Relaxed structures: LaRu2GeP

In LaRu2GeP, every La atom was replaced by Sc or Sm. Each began in the structure of LaRu2GeP, and the atoms and the lattice relaxed within its symmetry.

LaRu2GeP (I4mm), relaxed in TPSS (VASP):
{"group": "I4mm", "cell": {"a": 4.177, "c": 10.187}, "sites": [["Ge", "2a", 0, 0, 0.6314], ["La", "2a", 0, 0, 0.9997], ["P", "2a", 0, 0, 0.3625], ["Ru", "4b", 0, 0.5, 0.2595]]}

LaRu2GeP (I4mm), relaxed in TM (VASP):
{"group": "I4mm", "cell": {"a": 4.166, "c": 10.077}, "sites": [["Ge", "2a", 0, 0, 0.6299], ["La", "2a", 0, 0, 0], ["P", "2a", 0, 0, 0.3637], ["Ru", "4b", 0, 0.5, 0.2595]]}

ScRu2GeP (I4mm), relaxed in PBEsol (our DFT code):
{"group": "I4mm", "cell": {"a": 4.057, "c": 9.422}, "sites": [["Ge", "2a", 0, 0, 0.6204], ["P", "2a", 0, 0, 0.3707], ["Ru", "4b", 0, 0.5, 0.2607], ["Sc", "2a", 0, 0, 0]]}

ScRu2GeP (I4mm), relaxed in LDA (GPAW):
{"group": "I4mm", "cell": {"a": 4.027, "c": 9.365}, "sites": [["Ge", "2a", 0, 0, 0.6207], ["P", "2a", 0, 0, 0.3711], ["Ru", "4b", 0, 0.5, 0.2605], ["Sc", "2a", 0, 0, 0.9997]]}

ScRu2GeP (I4mm), relaxed in TPSS (VASP):
{"group": "I4mm", "cell": {"a": 4.081, "c": 9.501}, "sites": [["Ge", "2a", 0, 0, 0.6206], ["P", "2a", 0, 0, 0.3709], ["Ru", "4b", 0, 0.5, 0.2606], ["Sc", "2a", 0, 0, 0.9998]]}

ScRu2GeP (I4mm), relaxed in TM (VASP):
{"group": "I4mm", "cell": {"a": 4.061, "c": 9.443}, "sites": [["Ge", "2a", 0, 0, 0.6189], ["P", "2a", 0, 0, 0.3717], ["Ru", "4b", 0, 0.5, 0.2606], ["Sc", "2a", 0, 0, 0.0009]]}

ScRu2GeP (I4mm), relaxed in HSE06 (our DFT code):
{"group": "I4mm", "cell": {"a": 4.071, "c": 9.373}, "sites": [["Ge", "2a", 0, 0, 0.622], ["P", "2a", 0, 0, 0.3694], ["Ru", "4b", 0, 0.5, 0.2607], ["Sc", "2a", 0, 0, 0.9997]]}

ScRu2GeP (I4mm), held on the lattice of LaRu2GeP, relaxed in r2SCAN (our DFT code):
{"group": "I4mm", "cell": {"a": 4.178, "c": 10.274}, "sites": [["Ge", "2a", 0, 0, 0.6318], ["P", "2a", 0, 0, 0.3679], ["Ru", "4b", 0, 0.5, 0.2654], ["Sc", "2a", 0, 0, 0.9821]]}

ScRu2GeP (I4mm), held on the lattice of LaRu2GeP, relaxed in PBEsol (our DFT code):
{"group": "I4mm", "cell": {"a": 4.149, "c": 10.099}, "sites": [["Ge", "2a", 0, 0, 0.6276], ["P", "2a", 0, 0, 0.3681], ["Ru", "4b", 0, 0.5, 0.2637], ["Sc", "2a", 0, 0, 0.9895]]}

ScRu2GeP (I4mm), held on the lattice of LaRu2GeP, relaxed in HSE06 (our DFT code):
{"group": "I4mm", "cell": {"a": 4.168, "c": 10.141}, "sites": [["Ge", "2a", 0, 0, 0.6313], ["P", "2a", 0, 0, 0.3665], ["Ru", "4b", 0, 0.5, 0.2647], ["Sc", "2a", 0, 0, 0.9854]]}
